Relaxed structures: WSSe

Sheets with different numbers of (100) layers were taken from layered WSSe, stacked as in the bulk. Indices refer to the conventional cell of the ordered crystal (Pnma). On the hexagonal axes of the simpler crystal in which S and Se aren't told apart, (100) is of the type {0001}. Each sheet stands free in vacuum, and its atoms and in-plane lattice relaxed.

WSSe (Pnma), relaxed in r2SCAN+D3(BJ):
{"group": "Pnma", "cell": {"a": 12.887, "b": 3.231, "c": 5.585}, "sites": [["S", "4c", 0.1323, 0.25, 0.9063], ["Se", "4c", 0.1173, 0.75, 0.4055], ["W", "4c", 0.2497, 0.25, 0.5726]]}

WSSe (Pnma), relaxed in rVV10:
{"group": "Pnma", "cell": {"a": 12.988, "b": 3.281, "c": 5.67}, "sites": [["S", "4c", 0.1315, 0.25, 0.9038], ["Se", "4c", 0.1156, 0.75, 0.4029], ["W", "4c", 0.2497, 0.25, 0.5701]]}

A sheet of WSSe (Pnma), 1 layer, relaxed in r2SCAN+D3(BJ):
6
Lattice="3.2348 0 0 0 5.5902 0 0 0 16.4914" pbc="T T F"
Se 0.809 3.334 6.531
S 2.426 0.54 6.733
W 2.426 2.403 8.243
W 0.809 5.198 8.248
S 0.809 3.335 9.759
Se 2.426 0.539 9.961

A sheet of WSSe (Pnma), 1 layer, relaxed in rVV10:
6
Lattice="3.2795 0 0 0 5.6661 0 0 0 16.4914" pbc="T T F"
Se 0.82 3.379 6.496
S 2.46 0.547 6.711
W 2.46 2.436 8.244
W 0.82 5.269 8.248
S 0.82 3.38 9.78
Se 2.46 0.546 9.996

A sheet of WSSe (Pnma), 2 layers, relaxed in r2SCAN+D3(BJ):
12
Lattice="3.2334 0 0 0 5.5886 0 0 0 22.9852" pbc="T T F"
Se 0.808 3.328 6.547
S 2.425 0.534 6.749
W 2.425 2.398 8.259
W 0.808 5.19 8.265
S 0.808 3.326 9.778
Se 2.425 0.536 9.972
Se 0.808 5.053 13.013
S 2.425 2.262 13.207
W 2.425 0.399 14.72
W 0.808 3.19 14.726
S 0.808 5.055 16.236
Se 2.425 2.261 16.438

A sheet of WSSe (Pnma), 2 layers, relaxed in rVV10:
12
Lattice="3.2803 0 0 0 5.6678 0 0 0 22.9852" pbc="T T F"
Se 0.82 3.38 6.489
S 2.46 0.547 6.705
W 2.46 2.438 8.236
W 0.82 5.268 8.242
S 0.82 3.379 9.778
Se 2.46 0.549 9.985
Se 0.82 5.118 13
S 2.46 2.289 13.207
W 2.46 0.399 14.743
W 0.82 3.23 14.749
S 0.82 5.121 16.28
Se 2.46 2.288 16.496

A sheet of WSSe (Pnma), 3 layers, relaxed in r2SCAN+D3(BJ):
18
Lattice="3.2325 0 0 0 5.5871 0 0 0 29.479" pbc="T T F"
Se 0.808 3.324 6.571
S 2.424 0.531 6.773
W 2.424 2.395 8.283
W 0.808 5.186 8.289
S 0.808 3.323 9.803
Se 2.424 0.533 9.996
Se 0.808 5.062 13.029
S 2.424 2.273 13.223
W 2.424 0.409 14.736
W 0.808 3.202 14.743
S 0.808 5.067 16.256
Se 2.424 2.269 16.45
Se 0.808 3.327 19.483
S 2.424 0.529 19.676
W 2.424 2.392 21.19
W 0.808 5.188 21.196
S 0.808 3.324 22.706
Se 2.424 0.53 22.908

A sheet of WSSe (Pnma), 3 layers, relaxed in rVV10:
18
Lattice="3.2806 0 0 0 5.6686 0 0 0 29.479" pbc="T T F"
Se 0.82 3.381 6.488
S 2.46 0.548 6.704
W 2.46 2.439 8.235
W 0.82 5.27 8.24
S 0.82 3.38 9.777
Se 2.46 0.55 9.984
Se 0.82 5.118 12.993
S 2.46 2.289 13.201
W 2.46 0.397 14.736
W 0.82 3.231 14.743
S 0.82 5.123 16.278
Se 2.46 2.284 16.486
Se 0.82 3.384 19.495
S 2.46 0.546 19.702
W 2.46 2.435 21.238
W 0.82 5.273 21.244
S 0.82 3.382 22.775
Se 2.46 0.547 22.991
